Sc3GaO (C2/c)

Sc3GaO was derived from Sc3GaO (Pm-3m; itself a constructed crystal) by relaxing it anew from a structure of space group C2/c.

Method
We optimised the atoms and lattice with plane-wave r2SCAN in our DFT code, keeping the symmetry. For comparison we relaxed it with the hybrid HSE06 (our DFT code), PBEsol (our DFT code) and the machine-learned potential MACE-MPA-0.

Computing times, on virtual CPUs of a shared AMD EPYC server
Method | k-points | One run
r2SCAN (our DFT code) | 7×7×6 | 1.9 min on 1 CPU
r2SCAN (VASP) | 7×7×6 | not given
PBEsol (our DFT code) | 7×7×6 | 2 min on 1 CPU
r2SCAN (our DFT code, second run) | 7×7×6 | 55 s on 1 CPU
HSE06 (our DFT code) | 7×7×6 | 81 s on 8 CPUs
HISS (our DFT code) | 7×7×6 | 1.7 min on 8 CPUs
MACE-MPA-0 | n/a | under 1 s on 1 CPU
One run is the wall time to compute the 10-atom cell from scratch, at fixed geometry with those k-points, plus any analysis of its bands, orbitals and charges, which differs between methods.

HSE06 tends to make a metal's bands too wide and its moments too large, so a GGA is often nearer to measurement. The density of states is a broadened average over interpolated bands, and can be 20% or more from the value at the Fermi level itself.

Structure
{"space_group": "C2/c (No. 15)", "abc_angstrom": [5.883, 10.657, 5.843], "angles": [90, 103.3, 90], "sites": [["O", "4e", 0, 0.5578, 0.25], ["Sc", "4e", 0, 0.248, 0.75], ["Sc", "8f", 0.244, 0.5395, 0.0018], ["Ga", "4e", 0, 0.2435, 0.25]]}

Properties
Property | Method and value
Formation energy (eV/atom) | r2SCAN gives −1.576, HSE06 gives −1.520, PBEsol gives −1.492, MACE-MPA-0 gives −1.474
Volume per atom (Å³) | r2SCAN gives 17.82, HSE06 gives 17.84, PBEsol gives 17.38, MACE-MPA-0 gives 17.94
Bulk modulus (GPa) | MACE-MPA-0 gives 87
Density of states at E_F (states/eV per atom) | r2SCAN gives 0.42, HSE06 gives 0.32, PBEsol gives 0.49
Highest phonon at Γ (cm⁻¹) | PBEsol gives 496, MACE-MPA-0 gives 430

It has no band gap in r2SCAN, and the states at the Fermi level are mainly Sc d. It has none in HSE06 or HISS either.

Stability
At 0 K, PBEsol finds no imaginary vibration at the zone centre. In r2SCAN another structure, of space group Pm-3m, lies 87 meV/atom lower.